ZrGeSSe3 (Cmc21)

The starting structure is a calculated one from the Open Quantum Materials Database.

How was it computed?
We optimised the atoms and lattice with plane-wave HSE06+D3 in VASP, keeping the symmetry. For comparison we relaxed it with r2SCAN+D3(BJ) (our DFT code) and the machine-learned potential PET-OMat-S+D3(BJ).

Computing times, on virtual CPUs of a shared AMD EPYC server
Method | k-points | One run
HSE06+D3 (VASP) | 4×4×2 | not given
r2SCAN+D3(BJ) (our DFT code) | 7×7×3 | 2.3 min on 1 CPU
r2SCAN (VASP) | 7×7×3 | not given
HSE03 (VASP) | 4×4×2 | not given
PET-OMat-S+D3(BJ) | n/a | under 1 s on 1 CPU
One run is the wall time to compute the 12-atom cell from scratch, at fixed geometry with those k-points, plus any analysis of its bands, orbitals and charges, which differs between methods. Semilocal runs correct the energies, forces and stresses of HSE06+D3 (VASP) for a coarse k-mesh, and a single run's time leaves them out.

The formation energy's elemental references include the S8 molecule. HSE06+D3 (VASP): In tests on layered crystals, this functional mostly had a layer's own lattice within 1%, but put the layers 2 to 3% too far apart. The HSE06+D3 k-mesh is coarse, which can put its gap about 0.05 eV off.

Where are the atoms?
data_ZrGeSSe3
_symmetry_space_group_name_H-M 'Cmc21'
_symmetry_Int_Tables_number 36
_cell_length_a 3.684
_cell_length_b 15.261
_cell_length_c 10.419
_cell_angle_alpha 90
_cell_angle_beta 90
_cell_angle_gamma 90
loop_
_atom_site_label
_atom_site_fract_x
_atom_site_fract_y
_atom_site_fract_z
S1 0 0.5973 0.1594
Ge1 0 0.275 0.2052
Se1 0 0.1203 0.7324
Se2 0 0.225 0.4283
Se3 0 0.479 0.4794
Zr1 0 0.1516 0.0006

Zr has 1 Ge at 2.84, 2 S at 2.61 and 5 Se at 2.72 to 2.83 Å.

What is known of its stability?
At 0 K, rVV10 in our DFT code finds no imaginary vibration at the zone centre.

What does the calculation predict?
Band gap (eV): HSE06+D3 gives 1.37, r2SCAN+D3(BJ) gives 0.90
Formation energy (eV/atom): r2SCAN+D3(BJ) gives −0.964, PET-OMat-S+D3(BJ) gives −0.842
Volume per atom (Å³): HSE06+D3 gives 24.41, r2SCAN+D3(BJ) gives 23.94, PET-OMat-S+D3(BJ) gives 23.12
Bulk modulus (GPa): PET-OMat-S+D3(BJ) gives 32
Harmonic-mean hole mass (m_e): r2SCAN+D3(BJ) gives 0.52
Shear modulus (GPa): PET-OMat-S+D3(BJ) gives 20

In HSE06+D3 the conduction edge is mainly Zr d.